PdPt3Si4 (I4mm)

This crystal was modelled from NiSi (Pmmn) by replacing 75% of the Ni by Pt in an ordered pattern, then replacing Ni by Pd.

VASP relaxed the cell in PBE, with PBE PAW potentials (Si, Pd, Pt), a 450 eV cutoff, Gaussian smearing of 0.1 eV. A copy was also relaxed with the machine-learned potential MACE-MPA-0.

Computing times, on virtual CPUs of a shared server
Method | k-points | One run
PBE (VASP) | 10×10×10 | 2.6 min on 1 CPU
revTPSS (VASP) | 10×10×10 | 10 min on 2 CPUs
MACE-MPA-0 | n/a | under 1 s on 1 CPU
One run is the wall time to compute the 8-atom cell from scratch, at fixed geometry with those k-points, plus any analysis of its bands, orbitals and charges, which differs between methods.

The density of states is a broadened average over interpolated bands, and can be 20% or more from the value at the Fermi level itself.

The crystal is tetragonal (I4mm). Its primitive cell in JSON:
{"lattice_angstrom": [[0.0, 3.4339, -4.9929], [0.0, -3.4339, -4.9929], [-3.4339, 0.0, 4.9929]], "species": ["Si", "Si", "Si", "Si", "Pt", "Pt", "Pt", "Pd"], "fractional": [[0.9184, 0.9184, 0.0], [0.4164, 0.4164, 0.0], [0.5823, 0.0823, 0.5], [0.0823, 0.5823, 0.5], [0.6606, 0.6606, 0.0], [0.8378, 0.3378, 0.5], [0.3378, 0.8378, 0.5], [0.1643, 0.1643, 0.0]]}

Method | Formation energy (eV/atom) | Volume per atom (Å³) | Bulk modulus (GPa) | Density of states at E_F (states/eV per atom)
PBE | −0.580 | 14.72 | n/a | 0.16
MACE-MPA-0 | −0.585 | 14.34 | 183 | n/a

It has no band gap in PBE.

At 0 K, MACE-MPA-0 finds no imaginary vibration in a supercell of 64 atoms.